Magnetic moments of MnZn7O8 (P3m1)

The starting structure is that of MgZn7O8 (P3m1), with Mg replaced by Mn.

VASP relaxed the atoms and the lattice in PBE+U, with PBE PAW potentials (O, Mn_pv, Zn), a 520 eV cutoff, Gaussian smearing of 0.05 eV, U = 3.9 eV on Mn d and 4×4×4 k-points along the computed cell's own vectors. r2SCAN was run once at that geometry, with no U, from the same starting spins. The spins are collinear and spin–orbit coupling is left out, so no moment has an orbital part. An atom's moment is the part within a sphere round it, so the atoms' moments needn't add up to the cell's. In a test, such moments on V to Ni lay typically 0.2 to 0.4 μB from measured ordered moments.

Computing times, on virtual CPUs of a shared server
Method | k-points | Work | Runs | Total CPU time
PBE+U (VASP) | 4×4×4 | 1 cell of 16 atoms, relaxed | 4 | 14 min
r2SCAN (VASP) | 4×4×4 | 1 cell of 16 atoms, fixed geometry | 1 | 16 min
A total includes any relaxation, mostly from another method's geometry, and further runs for band edges, spin states, other properties or references, whose cells and meshes can differ.

The PBE+U formation energy is against the pure elements, each relaxed by the same method but with no U on Mn. It includes the fitted corrections of Wang et al. (2021) that the Materials Project uses: −0.687 eV for each O and −1.668 eV for each Mn. In a test on known compounds, such values lay typically 0.05 eV per atom from measured enthalpies, and over 0.18 in one case of ten. It doesn't show whether the crystal is stable against other compounds.

Net spin moment of the 16-atom cell: PBE+U gives 5.00 μB, r2SCAN gives 4.99 μB
Formation energy: PBE+U gives −1.801 eV/atom
Volume: PBE+U gives 12.62 Å³ per atom

In PBE+U the state given has parallel spins, and a gap at the computed k-points. Its spins started with sizes of 5 μB on Mn. The crystal was relaxed from a start with parallel spins. No other order was tried, so the true one is left open. The relaxation kept the symmetry of the atoms and their starting spins. Any distortions of under 0.02 Å were then averaged out.

The crystal is trigonal, P3m1 (No. 156), with a = 6.613 Å, c = 5.331 Å. These and the sites are of the conventional cell, and the computed one has 16 atoms.

Element | Site | Position | Spin moment in PBE+U (μB) | Spin moment in r2SCAN (μB)
O | 1b | 1/3, 2/3, 0.8944 | 0.02 | 0.04
O | 1a | 0, 0, 0.3781 | 0.00 | 0.00
O | 3d | 0.3325, 0.1662, 0.8772 | 0.00 | 0.00
O | 3d | 0.5045, 0.0089, 0.3764 | 0.03 | 0.05
Mn | 1b | 1/3, 2/3, 0.5015 | 4.57 | 4.46
Zn | 3d | 1/3, 0.1667, 0.4989 | 0.01 | 0.01
Zn | 3d | 0.5018, 0.0035, 0.0005 | 0.00 | 0.00
Zn | 1a | 0, 0, 0.9990 | 0.00 | 0.00